Relaxed structures: SnGeSSe

In SnGeSSe, every Ge atom was replaced by Zn, Cd or Pb. Each began in the structure of SnGeSSe, and the atoms and the lattice relaxed within its symmetry.

SnGeSSe (R3m), relaxed in PBE (GPAW):
{"group": "R3m", "cell": {"a": 4.037, "c": 20.788}, "sites": [["Ge", "3a", 0, 0, 0.9956], ["S", "3a", 0, 0, 0.7525], ["Se", "3a", 0, 0, 0.2628], ["Sn", "3a", 0, 0, 0.4891]]}

SnZnSSe (R3m), unstable to distortion according to a learned potential, relaxed in PBEsol (VASP):
{"group": "R3m", "cell": {"a": 3.84, "c": 22.474}, "sites": [["S", "3a", 0, 0, 0.7171], ["Se", "3a", 0, 0, 0.2473], ["Sn", "3a", 0, 0, 0.509], ["Zn", "3a", 0, 0, 0.0265]]}

SnZnSSe (R3m), unstable to distortion according to a learned potential, relaxed in LDA (CP2K):
{"group": "R3m", "cell": {"a": 3.809, "c": 21.975}, "sites": [["S", "3a", 0, 0, 0.718], ["Se", "3a", 0, 0, 0.2478], ["Sn", "3a", 0, 0, 0.5086], ["Zn", "3a", 0, 0, 0.0257]]}

SnCdSSe (R3m), relaxed in PBE (GPAW):
{"group": "R3m", "cell": {"a": 4.107, "c": 19.896}, "sites": [["Cd", "3a", 0, 0, 0.9947], ["S", "3a", 0, 0, 0.2572], ["Se", "3a", 0, 0, 0.7457], ["Sn", "3a", 0, 0, 0.5023]]}

SnPbSSe (R3m), relaxed in r2SCAN (VASP):
{"group": "R3m", "cell": {"a": 4.239, "c": 20.81}, "sites": [["Pb", "3a", 0, 0, 0.0014], ["S", "3a", 0, 0, 0.7546], ["Se", "3a", 0, 0, 0.2487], ["Sn", "3a", 0, 0, 0.4953]]}

SnCdSSe (R3m), held on the lattice of SnGeSSe, relaxed in PBEsol (VASP):
{"group": "R3m", "cell": {"a": 3.982, "c": 19.903}, "sites": [["Cd", "3a", 0, 0, 0.9951], ["S", "3a", 0, 0, 0.2569], ["Se", "3a", 0, 0, 0.7454], ["Sn", "3a", 0, 0, 0.5026]]}

SnCdSSe (R3m), held on the lattice of SnGeSSe, relaxed in PBE (GPAW):
{"group": "R3m", "cell": {"a": 4.037, "c": 20.79}, "sites": [["Cd", "3a", 0, 0, 0.9914], ["S", "3a", 0, 0, 0.2607], ["Se", "3a", 0, 0, 0.7481], ["Sn", "3a", 0, 0, 0.4999]]}

SnCdSSe (R3m), held on the lattice of SnGeSSe, relaxed in LDA (CP2K):
{"group": "R3m", "cell": {"a": 3.946, "c": 19.859}, "sites": [["Cd", "3a", 0, 0, 0.0047], ["S", "3a", 0, 0, 0.7434], ["Se", "3a", 0, 0, 0.2541], ["Sn", "3a", 0, 0, 0.4978]]}
